Relaxed structures: NiPt

In NiPt, every Ni atom was replaced by Co or Pd. Each began in the structure of NiPt, and the atoms and the lattice relaxed within its symmetry.

NiPt (P4/mmm), spin-polarized, relaxed in revPBE (SIESTA):
{"group": "P4/mmm", "cell": {"a": 2.73, "c": 3.673}, "sites": [["Ni", "1d", 0.5, 0.5, 0.5], ["Pt", "1a", 0, 0, 0]]}

PdPt (P4/mmm), relaxed in revPBE (SIESTA):
{"group": "P4/mmm", "cell": {"a": 2.81, "c": 3.955}, "sites": [["Pd", "1d", 0.5, 0.5, 0.5], ["Pt", "1a", 0, 0, 0]]}

PdPt (P4/mmm), held on the lattice of NiPt, relaxed in PBEsol (VASP):
{"group": "P4/mmm", "cell": {"a": 2.678, "c": 3.575}, "sites": [["Pd", "1d", 0.5, 0.5, 0.5], ["Pt", "1a", 0, 0, 0]]}

PdPt (P4/mmm), held on the lattice of NiPt, relaxed in PBE (our DFT code):
{"group": "P4/mmm", "cell": {"a": 2.717, "c": 3.633}, "sites": [["Pd", "1d", 0.5, 0.5, 0.5], ["Pt", "1a", 0, 0, 0]]}
